Relaxed structures: Ir5Al4Ge

A uniaxial stress strained Ir5Al4Ge along [110]. Positive strain is tensile. Indices refer to the conventional cell of the ordered crystal (P4/mmm). The atoms and the rest of the lattice relaxed, so that the only stress is the imposed one.

Ir5Al4Ge (P4/mmm), relaxed in PBEsol (doubtful: the k-mesh, or the interpolation on it, may be too coarse):
{"group": "P4/mmm", "cell": {"a": 2.935, "c": 15.801}, "sites": [["Al", "2h", 0.5, 0.5, 0.0976], ["Al", "2h", 0.5, 0.5, 0.2934], ["Ge", "1d", 0.5, 0.5, 0.5], ["Ir", "1a", 0, 0, 0], ["Ir", "2g", 0, 0, 0.1947], ["Ir", "2g", 0, 0, 0.3936]]}

Ir5Al4Ge (P4/mmm), relaxed in r2SCAN (doubtful: the k-mesh, or the interpolation on it, may be too coarse):
{"group": "P4/mmm", "cell": {"a": 2.934, "c": 15.88}, "sites": [["Al", "2h", 0.5, 0.5, 0.0974], ["Al", "2h", 0.5, 0.5, 0.2927], ["Ge", "1d", 0.5, 0.5, 0.5], ["Ir", "1a", 0, 0, 0], ["Ir", "2g", 0, 0, 0.1942], ["Ir", "2g", 0, 0, 0.3933]]}

Ir5Al4Ge (P4/mmm), relaxed in HSE06:
{"group": "P4/mmm", "cell": {"a": 2.935, "c": 15.741}, "sites": [["Al", "2h", 0.5, 0.5, 0.0973], ["Al", "2h", 0.5, 0.5, 0.2928], ["Ge", "1d", 0.5, 0.5, 0.5], ["Ir", "1a", 0, 0, 0], ["Ir", "2g", 0, 0, 0.1933], ["Ir", "2g", 0, 0, 0.3909]]}

Ir5Al4Ge (P4/mmm), relaxed in HISS:
{"group": "P4/mmm", "cell": {"a": 2.925, "c": 15.658}, "sites": [["Al", "2h", 0.5, 0.5, 0.0973], ["Al", "2h", 0.5, 0.5, 0.2927], ["Ge", "1d", 0.5, 0.5, 0.5], ["Ir", "1a", 0, 0, 0], ["Ir", "2g", 0, 0, 0.1929], ["Ir", "2g", 0, 0, 0.3904]]}

Ir5Al4Ge (P4/mmm), -2% uniaxial strain along [110], relaxed in PBEsol (doubtful: the k-mesh, or the interpolation on it, may be too coarse):
{"group": "Cmmm", "cell": {"a": 4.067, "b": 4.136, "c": 16.118}, "sites": [["Al", "4l", 0, 0.5, 0.0979], ["Al", "4l", 0, 0.5, 0.2937], ["Ge", "2c", 0, 0.5, 0.5], ["Ir", "2a", 0, 0, 0], ["Ir", "4k", 0, 0, 0.1955], ["Ir", "4k", 0, 0, 0.3959]]}

Ir5Al4Ge (P4/mmm), -2% uniaxial strain along [110], relaxed in r2SCAN (doubtful: the k-mesh, or the interpolation on it, may be too coarse):
{"group": "Cmmm", "cell": {"a": 4.069, "b": 4.155, "c": 16.09}, "sites": [["Al", "4l", 0, 0.5, 0.0975], ["Al", "4l", 0, 0.5, 0.293], ["Ge", "2c", 0, 0.5, 0.5], ["Ir", "2a", 0, 0, 0], ["Ir", "4k", 0, 0, 0.1946], ["Ir", "4k", 0, 0, 0.3947]]}

Ir5Al4Ge (P4/mmm), -2% uniaxial strain along [110], relaxed in HSE06:
{"group": "Cmmm", "cell": {"a": 4.067, "b": 4.178, "c": 15.843}, "sites": [["Al", "4l", 0, 0.5, 0.0973], ["Al", "4l", 0, 0.5, 0.2927], ["Ge", "2c", 0, 0.5, 0.5], ["Ir", "2a", 0, 0, 0], ["Ir", "4k", 0, 0, 0.1933], ["Ir", "4k", 0, 0, 0.3913]]}

Ir5Al4Ge (P4/mmm), -2% uniaxial strain along [110], relaxed in HISS:
{"group": "Cmmm", "cell": {"a": 4.053, "b": 4.164, "c": 15.754}, "sites": [["Al", "4l", 0, 0.5, 0.0973], ["Al", "4l", 0, 0.5, 0.2927], ["Ge", "2c", 0, 0.5, 0.5], ["Ir", "2a", 0, 0, 0], ["Ir", "4k", 0, 0, 0.1929], ["Ir", "4k", 0, 0, 0.3909]]}

Ir5Al4Ge (P4/mmm), -1% uniaxial strain along [110], relaxed in PBEsol (doubtful: the k-mesh, or the interpolation on it, may be too coarse):
{"group": "Cmmm", "cell": {"a": 4.109, "b": 4.135, "c": 15.992}, "sites": [["Al", "4l", 0, 0.5, 0.0977], ["Al", "4l", 0, 0.5, 0.2936], ["Ge", "2c", 0, 0.5, 0.5], ["Ir", "2a", 0, 0, 0], ["Ir", "4k", 0, 0, 0.1952], ["Ir", "4k", 0, 0, 0.3952]]}

Ir5Al4Ge (P4/mmm), -1% uniaxial strain along [110], relaxed in r2SCAN (doubtful: the k-mesh, or the interpolation on it, may be too coarse):
{"group": "Cmmm", "cell": {"a": 4.111, "b": 4.148, "c": 15.996}, "sites": [["Al", "4l", 0, 0.5, 0.0975], ["Al", "4l", 0, 0.5, 0.2929], ["Ge", "2c", 0, 0.5, 0.5], ["Ir", "2a", 0, 0, 0], ["Ir", "4k", 0, 0, 0.1945], ["Ir", "4k", 0, 0, 0.3941]]}

Ir5Al4Ge (P4/mmm), -1% uniaxial strain along [110], relaxed in HSE06:
{"group": "Cmmm", "cell": {"a": 4.109, "b": 4.164, "c": 15.792}, "sites": [["Al", "4l", 0, 0.5, 0.0973], ["Al", "4l", 0, 0.5, 0.2928], ["Ge", "2c", 0, 0.5, 0.5], ["Ir", "2a", 0, 0, 0], ["Ir", "4k", 0, 0, 0.1933], ["Ir", "4k", 0, 0, 0.391]]}

Ir5Al4Ge (P4/mmm), -1% uniaxial strain along [110], relaxed in HISS:
{"group": "Cmmm", "cell": {"a": 4.095, "b": 4.15, "c": 15.703}, "sites": [["Al", "4l", 0, 0.5, 0.0973], ["Al", "4l", 0, 0.5, 0.2927], ["Ge", "2c", 0, 0.5, 0.5], ["Ir", "2a", 0, 0, 0], ["Ir", "4k", 0, 0, 0.1929], ["Ir", "4k", 0, 0, 0.3906]]}

Ir5Al4Ge (P4/mmm), +1% uniaxial strain along [110], relaxed in PBEsol (doubtful: the k-mesh, or the interpolation on it, may be too coarse):
{"group": "Cmmm", "cell": {"a": 4.155, "b": 4.192, "c": 15.663}, "sites": [["Al", "4l", 0, 0.5, 0.0977], ["Al", "4l", 0, 0.5, 0.2934], ["Ge", "2c", 0, 0.5, 0.5], ["Ir", "2a", 0, 0, 0], ["Ir", "4k", 0, 0, 0.1944], ["Ir", "4k", 0, 0, 0.3924]]}

Ir5Al4Ge (P4/mmm), +1% uniaxial strain along [110], relaxed in r2SCAN (doubtful: the k-mesh, or the interpolation on it, may be too coarse):
{"group": "Cmmm", "cell": {"a": 4.158, "b": 4.194, "c": 15.72}, "sites": [["Al", "4l", 0, 0.5, 0.0974], ["Al", "4l", 0, 0.5, 0.2927], ["Ge", "2c", 0, 0.5, 0.5], ["Ir", "2a", 0, 0, 0], ["Ir", "4k", 0, 0, 0.1939], ["Ir", "4k", 0, 0, 0.3917]]}

Ir5Al4Ge (P4/mmm), +1% uniaxial strain along [110], relaxed in HSE06:
{"group": "Cmmm", "cell": {"a": 4.136, "b": 4.192, "c": 15.709}, "sites": [["Al", "4l", 0, 0.5, 0.0973], ["Al", "4l", 0, 0.5, 0.2928], ["Ge", "2c", 0, 0.5, 0.5], ["Ir", "2a", 0, 0, 0], ["Ir", "4k", 0, 0, 0.1933], ["Ir", "4k", 0, 0, 0.3909]]}

Ir5Al4Ge (P4/mmm), +1% uniaxial strain along [110], relaxed in HISS:
{"group": "Cmmm", "cell": {"a": 4.123, "b": 4.178, "c": 15.614}, "sites": [["Al", "4l", 0, 0.5, 0.0974], ["Al", "4l", 0, 0.5, 0.2928], ["Ge", "2c", 0, 0.5, 0.5], ["Ir", "2a", 0, 0, 0], ["Ir", "4k", 0, 0, 0.1929], ["Ir", "4k", 0, 0, 0.3903]]}

Ir5Al4Ge (P4/mmm), +2% uniaxial strain along [110], relaxed in PBEsol (doubtful: the k-mesh, or the interpolation on it, may be too coarse):
{"group": "Cmmm", "cell": {"a": 4.154, "b": 4.233, "c": 15.565}, "sites": [["Al", "4l", 0, 0.5, 0.0977], ["Al", "4l", 0, 0.5, 0.2935], ["Ge", "2c", 0, 0.5, 0.5], ["Ir", "2a", 0, 0, 0], ["Ir", "4k", 0, 0, 0.1944], ["Ir", "4k", 0, 0, 0.3919]]}

Ir5Al4Ge (P4/mmm), +2% uniaxial strain along [110], relaxed in r2SCAN (doubtful: the k-mesh, or the interpolation on it, may be too coarse):
{"group": "Cmmm", "cell": {"a": 4.154, "b": 4.235, "c": 15.629}, "sites": [["Al", "4l", 0, 0.5, 0.0975], ["Al", "4l", 0, 0.5, 0.2928], ["Ge", "2c", 0, 0.5, 0.5], ["Ir", "2a", 0, 0, 0], ["Ir", "4k", 0, 0, 0.1938], ["Ir", "4k", 0, 0, 0.3912]]}

Ir5Al4Ge (P4/mmm), +2% uniaxial strain along [110], relaxed in HSE06:
{"group": "Cmmm", "cell": {"a": 4.125, "b": 4.233, "c": 15.659}, "sites": [["Al", "4l", 0, 0.5, 0.0974], ["Al", "4l", 0, 0.5, 0.2928], ["Ge", "2c", 0, 0.5, 0.5], ["Ir", "2a", 0, 0, 0], ["Ir", "4k", 0, 0, 0.1932], ["Ir", "4k", 0, 0, 0.3907]]}

Ir5Al4Ge (P4/mmm), +2% uniaxial strain along [110], relaxed in HISS:
{"group": "Cmmm", "cell": {"a": 4.11, "b": 4.219, "c": 15.572}, "sites": [["Al", "4l", 0, 0.5, 0.0974], ["Al", "4l", 0, 0.5, 0.2929], ["Ge", "2c", 0, 0.5, 0.5], ["Ir", "2a", 0, 0, 0], ["Ir", "4k", 0, 0, 0.193], ["Ir", "4k", 0, 0, 0.3904]]}

Ir5Al4Ge (P4/mmm), +2% uniaxial strain along [110], other dimensions held, relaxed in PBEsol (doubtful: the k-mesh, or the interpolation on it, may be too coarse):
{"group": "Cmmm", "cell": {"a": 4.15, "b": 4.233, "c": 15.798}, "sites": [["Al", "4l", 0, 0.5, 0.0976], ["Al", "4l", 0, 0.5, 0.2933], ["Ge", "2c", 0, 0.5, 0.5], ["Ir", "2a", 0, 0, 0], ["Ir", "4k", 0, 0, 0.1943], ["Ir", "4k", 0, 0, 0.3924]]}

Ir5Al4Ge (P4/mmm), +2% uniaxial strain along [110], other dimensions held, relaxed in r2SCAN (doubtful: the k-mesh, or the interpolation on it, may be too coarse):
{"group": "Cmmm", "cell": {"a": 4.152, "b": 4.235, "c": 15.858}, "sites": [["Al", "4l", 0, 0.5, 0.0973], ["Al", "4l", 0, 0.5, 0.2926], ["Ge", "2c", 0, 0.5, 0.5], ["Ir", "2a", 0, 0, 0], ["Ir", "4k", 0, 0, 0.1937], ["Ir", "4k", 0, 0, 0.3914]]}

Ir5Al4Ge (P4/mmm), +2% uniaxial strain along [110], other dimensions held, relaxed in HSE06:
{"group": "Cmmm", "cell": {"a": 4.15, "b": 4.233, "c": 15.746}, "sites": [["Al", "4l", 0, 0.5, 0.0973], ["Al", "4l", 0, 0.5, 0.2928], ["Ge", "2c", 0, 0.5, 0.5], ["Ir", "2a", 0, 0, 0], ["Ir", "4k", 0, 0, 0.193], ["Ir", "4k", 0, 0, 0.3904]]}

Ir5Al4Ge (P4/mmm), +2% uniaxial strain along [110], other dimensions held, relaxed in HISS:
{"group": "Cmmm", "cell": {"a": 4.136, "b": 4.219, "c": 15.659}, "sites": [["Al", "4l", 0, 0.5, 0.0973], ["Al", "4l", 0, 0.5, 0.2928], ["Ge", "2c", 0, 0.5, 0.5], ["Ir", "2a", 0, 0, 0], ["Ir", "4k", 0, 0, 0.1928], ["Ir", "4k", 0, 0, 0.3901]]}
